Monoclinic ZrTaNbWS8 from first principles

This crystal was derived from ZrTa2MoS8 (Cm; itself made from MoS2 by substitution) by making a 1 + 1 superlattice of Ta and Nb (100) planes (on the ordered crystal's own axes), then replacing Mo by W.

Method
r2SCAN+D3(BJ): meta-GGA DFT (VASP), gave the structure
rev-vdW-DF2: plane-wave DFT (VASP), relaxed for itself

Computing times, on virtual CPUs of a shared AMD EPYC server
Method | k-points | One run
r2SCAN+D3(BJ) (VASP) | 9×6×9 | not given
r2SCAN+D3(BJ) (GPAW) | 9×6×9 | 34 min on 8 CPUs
rev-vdW-DF2 (VASP) | 9×6×9 | not given
MS0 (VASP) | 9×6×9 | not given
One run is the wall time to compute the 12-atom cell from scratch, at fixed geometry with those k-points, plus any analysis of its bands, orbitals and charges, which differs between methods.

The formation energy's elemental references include the S8 molecule. The density of states is a broadened average over interpolated bands, and can be 20% or more from the value at the Fermi level itself.

Structure
The crystal is monoclinic (Cm). Its primitive cell in fractional coordinates:
a, b, c = 3.339, 5.801, 12.687 Å; α, β, γ = 76.88°, 82.44°, 90°
S 0.8137 0.4843 0.3726
S 0.1911 0.5343 0.6179
S 0.9363 0.6067 0.1275
S 0.0589 0.4032 0.8822
S 0.3126 0.9747 0.3748
S 0.6886 0.0127 0.6228
S 0.4376 0.0981 0.1249
S 0.5613 0.8858 0.8774
Zr 0.6249 0.2984 0.7501
W 0.3749 0.7106 0.2502
Nb 0.125 0.7881 0.75
Ta 0.8751 0.2031 0.2497

Properties
Property | Method and value
Formation energy (eV/atom) | r2SCAN+D3(BJ) gives −1.233, rev-vdW-DF2 gives −1.174
Volume per atom (Å³) | r2SCAN+D3(BJ) gives 19.76, rev-vdW-DF2 gives 19.66
Density of states within 0.4 eV of E_F (states/eV per atom) | r2SCAN+D3(BJ) gives 0.48, rev-vdW-DF2 gives 0.53

It has no band gap in r2SCAN+D3(BJ). The tight-binding model GFN1-xTB has no result, as it relaxes the crystal to another structure.